Crystal record: TmCoZn2As3 (Pnma)

The starting structure is that of LaZn3As3 (Pnma), with La replaced by Tm, and the Zn on one of its sites replaced by Co.

Method
VASP relaxed the atoms and the lattice in PBE, with PBE PAW potentials (Co, Zn, As, Tm_3), a 520 eV cutoff, Gaussian smearing of 0.1 eV and 2×7×3 k-points along the computed cell's own vectors. The spins are collinear and spin–orbit coupling is left out, so no moment has an orbital part. An atom's moment is the part within a sphere round it, so the atoms' moments needn't add up to the cell's.

Computing times, on virtual CPUs of a shared Intel Xeon server
Method | k-points | Work | Runs | Total CPU time
PBE (VASP) | 2×7×3 | 1 cell of 28 atoms, relaxed | 5 | 7.6 h
A total includes any relaxation, mostly from another method's geometry, and further runs for band edges, spin states, other properties or references, whose cells and meshes can differ.

The atoms moved far, or the cell changed much in shape, as it relaxed. So its bonds may not be those of the starting structure. The 4f electrons of Tm are frozen in the core, as in Tm³⁺, so no computed moment includes theirs. By Hund's rules the free ion has 7 μB, from spin and orbit together, and a crystal's field can lower that. The PBE formation energy is against the pure elements, each relaxed by the same method, and has no fitted corrections. In a test on known compounds, such values lay typically 0.05 eV per atom from measured enthalpies, and over 0.18 in one case of ten. It doesn't show whether the crystal is stable against other compounds.

Results
Property | Method and value
Net spin moment of the 28-atom cell, without the 4f electrons of Tm | PBE gives 0.00 μB
Formation energy | PBE gives −0.379 eV/atom
Volume | PBE gives 18.44 Å³ per atom

In PBE the state given has no atom with a moment of 0.1 μB or more, and no gap or one of under 0.1 eV. Its spins started with sizes of 2.5 μB on Co. The crystal was first relaxed from a start with parallel spins, and two other patterns of signs were then tried at that geometry. Both ended with much the same moments as the first. An order that wasn't tried may lie lower. The relaxation kept the symmetry of the atoms and their starting spins. Any distortions of under 0.02 Å were then averaged out.

Structure
The crystal is orthorhombic (Pnma). Its 28-atom cell in POSCAR format:
TmCoZn2As3
1.0
11.8907 0 0
0 3.8358 0
0 0 11.3223
Co Zn As Tm
4 8 12 4
Direct
0.4177 0.75 0.2493
0.0823 0.25 0.7493
0.9177 0.75 0.2507
0.5823 0.25 0.7507
0.2379 0.75 0.736
0.2621 0.25 0.236
0.7379 0.75 0.764
0.7621 0.25 0.264
0.0659 0.75 0.0738
0.4341 0.25 0.5738
0.5659 0.75 0.4262
0.9341 0.25 0.9262
0.3531 0.75 0.452
0.1469 0.25 0.952
0.8531 0.75 0.048
0.6469 0.25 0.548
0.1216 0.75 0.2884
0.3784 0.25 0.7884
0.6216 0.75 0.2116
0.8784 0.25 0.7116
0.0532 0.75 0.6316
0.4468 0.25 0.1316
0.5532 0.75 0.8684
0.9468 0.25 0.3684
0.3263 0.75 0.9859
0.1737 0.25 0.4859
0.8263 0.75 0.5141
0.6737 0.25 0.0141

Spin moments in μB, without the 4f electrons of Tm, in the same order of atoms:
PBE: 0.00 0.00 0.00 0.00 0.00 0.00 0.00 0.00 0.00 0.00 0.00 0.00 0.00 0.00 0.00 0.00 0.00 0.00 0.00 0.00 0.00 0.00 0.00 0.00 0.00 0.00 0.00 0.00